Crystal record: NaAgFe2O3 (P212121)

The starting structure is that of Na2Mn2O3 (P212121), with Mn replaced by Fe, and the Na on one of its sites replaced by Ag.

Method
VASP relaxed the atoms and the lattice in PBE+U, with PBE PAW potentials (O, Na_pv, Fe_pv, Ag), a 520 eV cutoff, Gaussian smearing of 0.05 eV, U = 5.3 eV on Fe d and 4×4×3 k-points along the computed cell's own vectors. r2SCAN was run once at that geometry, with no U, from the same starting spins. The spins are collinear and spin–orbit coupling is left out, so no moment has an orbital part. An atom's moment is the part within a sphere round it, so the atoms' moments needn't add up to the cell's. In a test, such moments on V to Ni lay typically 0.2 to 0.4 μB from measured ordered moments. In a test, a search of spin orders like the one below ended with antiparallel spins for three in four known antiferromagnets, and with parallel ones for seven in eight ferromagnets.

Computing times, on virtual CPUs of a shared Intel Xeon server
Method | k-points | Work | Runs | Total CPU time
PBE+U (VASP) | 4×4×3 | 1 cell of 28 atoms, relaxed | 9 | 18 h
r2SCAN (VASP) | 4×4×3 | 1 cell of 28 atoms, fixed geometry | 1 | 2.3 h
A total includes any relaxation, mostly from another method's geometry, and further runs for band edges, spin states, other properties or references, whose cells and meshes can differ.

The PBE+U formation energy is against the pure elements, each relaxed by the same method but with no U on Fe. It includes the fitted corrections of Wang et al. (2021) that the Materials Project uses: −0.687 eV for each O and −2.256 eV for each Fe. In a test on known compounds, such values lay typically 0.05 eV per atom from measured enthalpies, and over 0.18 in one case of ten. It doesn't show whether the crystal is stable against other compounds.

Structure
The crystal is orthorhombic (P212121). Its 28-atom cell in JSON:
{"lattice_angstrom": [[6.2868, 0.0, 0.0], [0.0, 6.4513, 0.0], [0.0, 0.0, 9.4294]], "species": ["O", "O", "O", "O", "O", "O", "O", "O", "O", "O", "O", "O", "Na", "Na", "Na", "Na", "Fe", "Fe", "Fe", "Fe", "Fe", "Fe", "Fe", "Fe", "Ag", "Ag", "Ag", "Ag"], "fractional": [[0.9126, 0.6954, 0.8909], [0.4126, 0.8046, 0.1091], [0.5874, 0.3046, 0.3909], [0.0874, 0.1954, 0.6091], [0.5107, 0.4918, 0.7194], [0.9893, 0.5082, 0.2194], [0.0107, 0.0082, 0.2806], [0.7365, 0.7633, 0.5244], [0.2635, 0.2633, 0.9756], [0.2365, 0.7367, 0.4756], [0.4893, 0.9918, 0.7806], [0.7635, 0.2367, 0.0244], [0.9674, 0.4785, 0.4821], [0.5326, 0.5215, 0.9821], [0.0326, 0.9785, 0.0179], [0.4674, 0.0215, 0.5179], [0.4827, 0.5493, 0.4954], [0.5173, 0.0493, 0.0046], [0.0173, 0.4507, 0.9954], [0.9827, 0.9507, 0.5046], [0.2018, 0.7327, 0.254], [0.7018, 0.7673, 0.746], [0.2982, 0.2673, 0.754], [0.7982, 0.2327, 0.246], [0.2998, 0.261, 0.2508], [0.2002, 0.739, 0.7508], [0.7998, 0.239, 0.7492], [0.7002, 0.761, 0.2492]]}

Spin moments in μB, in the same order of atoms:
PBE+U: −0.01 0.01 −0.01 0.01 0.05 0.05 −0.05 −0.03 0.03 0.03 −0.05 −0.03 0.00 0.00 0.00 0.00 3.66 −3.66 3.66 −3.66 3.68 −3.68 3.68 −3.68 0.00 0.00 0.00 0.00
r2SCAN: −0.03 0.03 −0.03 0.03 0.11 0.11 −0.11 −0.09 0.09 0.09 −0.11 −0.09 0.00 0.00 0.00 0.00 3.54 −3.54 3.54 −3.54 3.61 −3.61 3.61 −3.61 0.01 0.01 −0.01 −0.01

Results
Net spin moment of the 28-atom cell: PBE+U gives 0.00 μB, r2SCAN gives 0.00 μB
Formation energy: PBE+U gives −1.198 eV/atom
Volume: PBE+U gives 13.66 Å³ per atom

In PBE+U the state given has antiparallel spins that cancel, and a gap at the computed k-points. Its spins started with sizes of 5 μB on Fe. The crystal was first relaxed from a start with parallel spins, and two other patterns of signs were then tried at that geometry. The lower lay 22 meV per atom of Fe below the first state, so it was relaxed in its turn and is the one given. The first had parallel spins, with a net moment of 32.00 μB for this cell. An order that wasn't tried may lie lower. The relaxation kept the symmetry of the atoms and their starting spins. Any distortions of under 0.02 Å were then averaged out.